Relaxed structures: La2Pt3AuSi4

One point defect at a time was put into La2Pt3AuSi4: La vacancy (next to 2 Au, 8 Pt and 8 Si); N interstitial. The perfect cell has 30 atoms. Its lattice was held, and the atoms relaxed.

La2Pt3AuSi4 (C2), relaxed in PBEsol:
{"group": "C2", "cell": {"a": 6.147, "b": 9.896, "c": 6.115, "beta": 90.0}, "sites": [["Au", "2a", 0, 0.6348, 0], ["La", "2a", 0, 0.9991, 0], ["La", "2b", 0, 0.5029, 0.5], ["Pt", "2a", 0, 0.358, 0], ["Pt", "2b", 0, 0.1346, 0.5], ["Pt", "2b", 0, 0.8611, 0.5], ["Si", "4c", 0.2431, 0.253, 0.2581], ["Si", "4c", 0.2434, 0.2517, 0.742]]}

A neutral La vacancy (next to 2 Au, 8 Pt and 8 Si) in La2Pt3AuSi4 (C2), 30-atom cell, relaxed in PBEsol:
29
Lattice="6.1146 -3.0734 4.948 -6.1146 3.0734 4.948 -6.1146 -6.1468 0" pbc="T T T"
La -6.125 -6.134 0.021
Si -7.729 -4.512 2.38
Si -4.509 -4.597 2.494
Si -1.584 -4.589 2.494
Si -4.541 -1.583 2.466
Si -1.564 -1.597 2.469
Si 1.584 -1.558 2.494
Au 0.011 -6.171 3.604
Au -6.126 -6.122 3.604
Pt -9.172 -3.073 3.633
Pt -3.06 -3.068 3.63
Pt 3.06 -3.079 3.63
Au -6.115 0 3.591
La -3.069 0.02 4.924
La -6.105 -3.086 4.969
La 0 -3.073 4.973
Pt 0.043 -6.165 6.344
Pt -9.172 -3.073 6.321
Pt 3.074 -3.1 6.342
Pt -3.074 -3.047 6.342
Pt -0.043 0.018 6.344
Pt -6.115 0 6.351
Si -4.501 -4.708 7.328
Si -1.607 -4.705 7.313
Si 1.607 -1.442 7.313
Si -7.72 -4.623 7.442
Si -4.551 -1.476 7.417
Si -1.574 -1.49 7.413
La -3.046 -3.094 9.872

A neutral N interstitial in La2Pt3AuSi4 (C2), 30-atom cell, relaxed in PBEsol:
31
Lattice="6.1146 -3.0734 4.948 -6.1146 3.0734 4.948 -6.1146 -6.1468 0" pbc="T T T"
La -0.039 -0.027 0.03
Si -4.519 -4.535 2.274
Si -1.613 -1.6 2.442
Si -7.712 -4.608 2.465
Si -1.61 -4.563 2.466
Si -4.56 -1.593 2.46
Si 1.534 -1.587 2.467
Au -0.04 -6.15 3.632
Pt -9.18 -3.114 3.648
Pt 3.018 -3.08 3.638
Au -6.14 -0.02 3.627
Pt -3.018 -3.007 3.685
Au -0.133 -0.127 3.695
N -4.597 -4.589 3.982
La -3.119 -6.129 4.945
La -6.107 -3.122 4.989
La -0.026 -3.105 5.005
La -3.105 -0.015 4.97
Pt -9.183 -3.102 6.337
Pt 3.028 -3.097 6.334
Pt -0.046 -6.149 6.355
Pt -3.076 -3.065 6.403
Pt -6.149 -0.012 6.361
Pt -0.022 -0.032 6.437
Si -7.72 -4.67 7.431
Si -1.614 -4.677 7.428
Si -4.586 -1.491 7.43
Si 1.575 -1.526 7.432
Si -4.552 -4.67 7.479
Si -1.606 -1.498 7.452
La -3.063 -3.07 9.855
